Tetragonal Mn2IrPd from first principles

This crystal was built from Fe2CoPd (P4/mmm; itself made from CoFe by substitution) by replacing Fe by Mn, then replacing Co by Ir.

How was it computed?
The geometry is from PBE (VASP, 500 eV cutoff) under symmetry constraints. Values from the machine-learned potential PET-OMat-S follow a separate relaxation.

Computing times, on virtual CPUs of a shared server
Method | k-points | One run
PBE (VASP) | 12×12×6 | 4.1 min on 1 CPU
PET-OMat-S | n/a | under 1 s on 1 CPU
One run is the wall time to compute the 4-atom cell from scratch, at fixed geometry with those k-points, plus any analysis of its bands, orbitals and charges, which differs between methods.

The density of states is a broadened average over interpolated bands, and can be 20% or more from the value at the Fermi level itself. The formation energy's elemental references include antiferromagnetic fcc Mn. The Fermi velocity is from interpolated bands, which at times puts it 10 to 20% too low. Bulk Mn2IrPd was computed with parallel spins. At its relaxed geometry under PBE, the lower of two antiparallel starts ends about 35 meV per magnetic atom lower, so the moment, gap and stability given are not the ground state's.

Where are the atoms?
data_Mn2IrPd
_symmetry_space_group_name_H-M 'P4/mmm'
_symmetry_Int_Tables_number 123
_cell_length_a 3.092
_cell_length_b 3.092
_cell_length_c 6.129
_cell_angle_alpha 90
_cell_angle_beta 90
_cell_angle_gamma 90
loop_
_atom_site_label
_atom_site_fract_x
_atom_site_fract_y
_atom_site_fract_z
Mn1 0 0 0.2439
Ir1 0.5 0.5 0
Pd1 0.5 0.5 0.5

What does the calculation predict?
Formation energy (eV/atom): PBE gives −0.144, PET-OMat-S gives −0.168
Spin moment per atom (μB): PBE gives 2.18
Volume per atom (Å³): PBE gives 14.65, PET-OMat-S gives 14.66
Bulk modulus (GPa): PET-OMat-S gives 138
Density of states at E_F (states/eV per atom): PBE gives 0.73
Mean Fermi velocity (10⁵ m/s): PBE gives 3.1

It has no band gap in PBE, and the states at the Fermi level are mainly Mn d and Ir d. In GPAW, PBE gives a formation energy of −0.098 eV/atom.

What is known of its stability?
At 0 K, PET-OMat-S finds no imaginary vibration in a supercell of 16 atoms.